Relaxed structures: MnFe8

Films of MnFe8 were cut with (100) or (110) faces. Each has the bulk's composition, and bare surfaces. The in-plane lattice was held at the bulk's, and all atoms relaxed.

The (100) surface of MnFe8 (I4/mmm), 8.4 Å film, spin-polarized, relaxed in PBEsol:
18
Lattice="8.366 0 0 0 2.7764 0 0 0 19.9716" pbc="T T F"
Fe 0 0 6.544
Fe 2.889 0 6.53
Fe 5.477 0 6.53
Fe 1.41 1.388 7.868
Mn 4.183 1.388 7.92
Fe 6.956 1.388 7.868
Fe 0 0 9.272
Fe 2.802 0 9.302
Fe 5.564 0 9.302
Fe 1.381 1.388 10.67
Fe 4.183 1.388 10.7
Fe 6.985 1.388 10.67
Mn 0 0 12.052
Fe 2.773 0 12.104
Fe 5.593 0 12.104
Fe 1.294 1.388 13.442
Fe 4.183 1.388 13.428
Fe 7.072 1.388 13.442

The (110) surface of MnFe8 (I4/mmm), 11.8 Å film, spin-polarized, relaxed in PBEsol:
18
Lattice="2.7764 0 0 -1.3882 5.9156 0 0 0 22.8632" pbc="T T F"
Fe 1.388 1.975 6.522
Fe 0 3.94 6.522
Fe 0 0 6.572
Mn 1.388 0 8.465
Fe 0 1.967 8.482
Fe 1.388 3.948 8.482
Fe 0 0 10.439
Fe 1.388 1.971 10.453
Fe 0 3.945 10.453
Fe 1.388 0 12.424
Fe 0 1.971 12.411
Fe 1.388 3.945 12.411
Mn 0 0 14.398
Fe 1.388 1.967 14.382
Fe 0 3.948 14.382
Fe 1.388 0 16.292
Fe 0 1.975 16.341
Fe 1.388 3.94 16.341
